Relaxed structures: NbN

In NbN, every Nb atom was replaced by V, Ta or W. Each began in the structure of NbN, and the atoms and the lattice relaxed within its symmetry.

WN (P-6m2), held on the lattice of NbN, relaxed in PBE (VASP):
{"group": "P-6m2", "cell": {"a": 2.96, "c": 2.881}, "sites": [["N", "1a", 0, 0, 0], ["W", "1d", "1/3", "2/3", 0.5]]}
